Crystal record: Ta2NbCN2 (Ima2)

This crystal was derived from Ta2NbCN2 (Amm2; itself made from TaN by substitution) by rearranging the C and N atoms into a pattern of space group Ima2.

We optimised the atoms and lattice with plane-wave PBE in VASP, keeping the symmetry. For comparison we relaxed it with the machine-learned potential PET-OMat-S.

Computing times, on virtual CPUs of a shared server
Method | k-points | One run
PBE (VASP) | 6×6×6 | 3.8 min on 2 CPUs
revTPSS (VASP) | 6×6×6 | 5.2 min on 4 CPUs
PET-OMat-S | n/a | under 1 s on 1 CPU
One run is the wall time to compute the 12-atom cell from scratch, at fixed geometry with those k-points, plus any analysis of its bands, orbitals and charges, which differs between methods.

The density of states is a broadened average over interpolated bands, and can be 20% or more from the value at the Fermi level itself. The formation energy's elemental references include diamond-cubic C. The k-mesh alone can make changes of about 3% in the density of states, so its trend here is hardly resolved.

Formation energy (eV/atom): PBE gives −0.910, PET-OMat-S gives −0.891
Volume per atom (Å³): PBE gives 11.77, PET-OMat-S gives 11.78
Bulk modulus (GPa): PET-OMat-S gives 291
Density of states within 0.4 eV of E_F (states/eV per atom): PBE gives 0.23

It has no band gap in PBE, and the states at the Fermi level are mainly Ta d and Nb d.

At 0 K, PET-OMat-S finds no imaginary vibration in a supercell of 24 atoms.

The crystal is orthorhombic (Ima2). Its primitive cell in extended XYZ format, in Å:
12
Lattice="0 0 5.2984 -5.8633 0 0 2.9317 -4.5464 2.6492" pbc="T T T"
N 0 -0.004 2.041
N 0 -4.543 4.691
N -2.932 -2.758 6.872
N -2.932 -1.788 4.223
C 0 -2.772 6.868
C 0 -1.774 4.219
Nb -2.932 -4.534 7.931
Nb -2.932 -0.012 5.282
Ta -1.45 -3.027 5.263
Ta 1.45 -3.027 5.263
Ta -4.413 -1.519 2.614
Ta -1.45 -1.519 2.614